Crystal record: Ag6InSi (P4/mmm)

This crystal was modelled from Ag6InSn (P4/mmm; itself made from Ag3In by substitution) by replacing Sn by Si.

How was it computed?
PBEsol: plane-wave DFT (VASP), gave the structure
PET-OMAD-S: machine-learned potential, relaxed for itself

Computing times, on virtual CPUs of a shared server
Method | k-points | One run
PBEsol (VASP) | 8×8×4 | 88 s on 1 CPU
PET-OMAD-S | n/a | under 1 s on 1 CPU
One run is the wall time to compute the 8-atom cell from scratch, at fixed geometry with those k-points, plus any analysis of its bands, orbitals and charges, which differs between methods.

The density of states is a broadened average over interpolated bands, and can be 20% or more from the value at the Fermi level itself.

Where are the atoms?
{"space_group": "P4/mmm (No. 123)", "abc_angstrom": [4.083, 4.083, 8.111], "angles": [90, 90, 90], "sites": [["Ag", "1c", 0.5, 0.5, 0], ["Ag", "4i", 0, 0.5, 0.2609], ["Ag", "1d", 0.5, 0.5, 0.5], ["In", "1a", 0, 0, 0], ["Si", "1b", 0, 0, 0.5]]}

What is known of its stability?
At 0 K, PET-OMAD-S finds no imaginary vibration in a supercell of 32 atoms. In PBEsol it is unstable against its elements.

What does the calculation predict?
Property | PBEsol | PET-OMAD-S
Formation energy (eV/atom) | 0.035 | 0.040
Volume per atom (Å³) | 16.90 | 16.91
Bulk modulus (GPa) | n/a | 104
Density of states at E_F (states/eV per atom) | 0.27 | n/a

It has no band gap in PBEsol, and the states at the Fermi level are mainly Ag d and Ag p.